Trigonal AgGaSbCl from first principles

AgGaSbCl was modelled from AgGaPCl (R3m; itself made from CdS by substitution) by replacing P by Sb.

VASP relaxed the cell in PBE, with PBE PAW potentials (Cl, Ga_d, Ag, Sb), a 520 eV cutoff, Gaussian smearing of 0.02 eV. That geometry also served for the hybrid HSE06@PBE (GPAW) and r2SCAN (VASP). A copy was also relaxed with the machine-learned potential PET-MAD-S 1.6.

Computing times, on virtual CPUs of a shared server
Method | k-points | One run
PBE (VASP) | 9×9×9 | not given
r2SCAN (VASP) | 9×9×9 | not given
HSE06@PBE (GPAW) | 5×5×5 | 15 min on 4 CPUs
PET-MAD-S 1.6 | n/a | under 1 s on 1 CPU
One run is the wall time to compute the 4-atom cell from scratch, at fixed geometry with those k-points, plus any analysis of its bands, orbitals and charges, which differs between methods.

Property | Method and value
Band gap (eV) | PBE gives 0.38, HSE06@PBE gives 1.03, r2SCAN gives 0.76
Formation energy (eV/atom) | PBE gives −0.317, PET-MAD-S 1.6 gives −0.383
Volume per atom (Å³) | PBE gives 29.43, PET-MAD-S 1.6 gives 28.30
Bulk modulus (GPa) | PBE gives 33, PET-MAD-S 1.6 gives 39
Harmonic-mean electron mass (m_e) | PBE gives 0.046, r2SCAN gives 0.079
Harmonic-mean hole mass (m_e) | PBE gives 0.08, r2SCAN gives 0.12
Shear modulus (GPa) | PBE gives 16, PET-MAD-S 1.6 gives 17
Highest TO phonon at Γ (cm⁻¹) | PBE gives 226, PET-MAD-S 1.6 gives 231

In PBE the gap is direct; the valence edge is mainly Sb p and Ga p; the conduction edge is mainly Ga s, Sb s and Ag s.

At 0 K, PBE finds no imaginary vibration at the zone centre.

The crystal is trigonal (R3m). Its primitive cell in extended XYZ format, in Å:
4
Lattice="2.1784 3.773 0 -2.1784 3.773 0 0 -2.5154 7.1615" pbc="T T T"
Sb 0 2.515 0.801
Cl 0 5.031 4.705
Ga 0 5.031 7.143
Ag 0 2.515 3.464

Ga has 1 Cl at 2.44 and 3 Sb at 2.65 Å; Ag has 3 Cl at 2.81 and 1 Sb at 2.66 Å.